Relaxed structures: Ag6Cu

One point defect at a time was put into Ag6Cu: Cu vacancy; Cu-on-Ag antisite (site 3 of 3); N interstitial. The perfect cell has 35 atoms. Its lattice was held, and the atoms relaxed.

A neutral Cu vacancy in Ag6Cu (I4/mmm), 35-atom cell, relaxed in r2SCAN:
{"group": "I4/m", "cell": {"a": 6.466, "c": 27.542}, "sites": [["Ag", "4e", 0, 0, 0.1364], ["Ag", "4e", 0, 0, 0.2881], ["Ag", "4e", 0, 0, 0.4348], ["Ag", "16i", 0.0946, 0.2951, 0.0599], ["Ag", "16i", 0.0998, 0.2999, 0.2123], ["Ag", "16i", 0.1018, 0.3017, 0.3632], ["Cu", "8h", 0.0897, 0.2884, 0.5]]}

A neutral Cu vacancy in Ag6Cu (I4/mmm), 35-atom cell, relaxed in PBEsol:
{"group": "I4/m", "cell": {"a": 6.392, "c": 27.256}, "sites": [["Ag", "4e", 0, 0, 0.1368], ["Ag", "4e", 0, 0, 0.288], ["Ag", "4e", 0, 0, 0.4348], ["Ag", "16i", 0.0953, 0.2953, 0.0606], ["Ag", "16i", 0.0999, 0.3, 0.2124], ["Ag", "16i", 0.1015, 0.3015, 0.3629], ["Cu", "8h", 0.0907, 0.2904, 0.5]]}

A neutral Cu-on-Ag antisite (site 3 of 3) in Ag6Cu (I4/mmm), 35-atom cell, relaxed in r2SCAN:
{"group": "I4", "cell": {"a": 6.466, "c": 27.542}, "sites": [["Ag", "2a", 0, 0, 0.1121], ["Ag", "2a", 0, 0, 0.2631], ["Ag", "2a", 0, 0, 0.5368], ["Ag", "2a", 0, 0, 0.6871], ["Ag", "2a", 0, 0, 0.8351], ["Ag", "8c", 0.0965, 0.3014, 0.339], ["Ag", "8c", 0.0986, 0.2961, 0.036], ["Ag", "8c", 0.0994, 0.3004, 0.6115], ["Ag", "8c", 0.1001, 0.3, 0.1871], ["Ag", "8c", 0.1011, 0.3012, 0.7624], ["Ag", "8c", 0.1016, 0.3021, 0.4625], ["Cu", "2a", 0, 0, 0.4011], ["Cu", "2a", 0, 0, 0.9632], ["Cu", "8c", 0.0961, 0.2824, 0.9019]]}

A neutral Cu-on-Ag antisite (site 3 of 3) in Ag6Cu (I4/mmm), 35-atom cell, relaxed in PBEsol:
{"group": "I4", "cell": {"a": 6.392, "c": 27.256}, "sites": [["Ag", "2a", 0, 0, 0.0351], ["Ag", "2a", 0, 0, 0.3122], ["Ag", "2a", 0, 0, 0.4626], ["Ag", "2a", 0, 0, 0.7372], ["Ag", "2a", 0, 0, 0.887], ["Ag", "8c", 0.0973, 0.3012, 0.5382], ["Ag", "8c", 0.0987, 0.2966, 0.2365], ["Ag", "8c", 0.0995, 0.3003, 0.8117], ["Ag", "8c", 0.1001, 0.3, 0.387], ["Ag", "8c", 0.1009, 0.3009, 0.9621], ["Ag", "8c", 0.1022, 0.302, 0.6631], ["Cu", "2a", 0, 0, 0.1638], ["Cu", "2a", 0, 0, 0.601], ["Cu", "8c", 0.0966, 0.2854, 0.1017]]}

A neutral N interstitial in Ag6Cu (I4/mmm), 35-atom cell, relaxed in r2SCAN:
{"group": "C2/m", "cell": {"a": 9.145, "b": 27.542, "c": 6.466, "beta": 135.0}, "sites": [["Ag", "4h", 0, 0.1392, 0.5], ["Ag", "4h", 0, 0.2866, 0.5], ["Ag", "4h", 0, 0.4326, 0.5], ["Ag", "8j", 0.0992, 0.2133, 0.8987], ["Ag", "8j", 0.1015, 0.3601, 0.9], ["Ag", "8j", 0.1034, 0.0647, 0.8987], ["Ag", "8j", 0.1982, 0.1397, 0.2991], ["Ag", "8j", 0.1996, 0.2869, 0.2994], ["Ag", "8j", 0.2003, 0.4336, 0.2941], ["Cu", "2c", 0, 0, 0.5], ["Cu", "4i", 0.0917, 0.5, 0.9013], ["Cu", "4i", 0.2484, 0.5, 0.6204], ["N", "2a", 0, 0, 0]]}

A neutral N interstitial in Ag6Cu (I4/mmm), 35-atom cell, relaxed in PBEsol:
{"group": "C2/m", "cell": {"a": 9.039, "b": 27.256, "c": 6.392, "beta": 135.0}, "sites": [["Ag", "4g", 0, 0.0682, 0], ["Ag", "4g", 0, 0.2134, 0], ["Ag", "4g", 0, 0.3606, 0], ["Ag", "8j", 0.0993, 0.2866, 0.3989], ["Ag", "8j", 0.1017, 0.1402, 0.4007], ["Ag", "8j", 0.1021, 0.4351, 0.3986], ["Ag", "8j", 0.1982, 0.3601, 0.7991], ["Ag", "8j", 0.1997, 0.2133, 0.7996], ["Ag", "8j", 0.1999, 0.0667, 0.7939], ["Cu", "2b", 0, 0.5, 0], ["Cu", "4i", 0.0952, 0, 0.4035], ["Cu", "4i", 0.246, 0, 0.1196], ["N", "2d", 0, 0.5, 0.5]]}
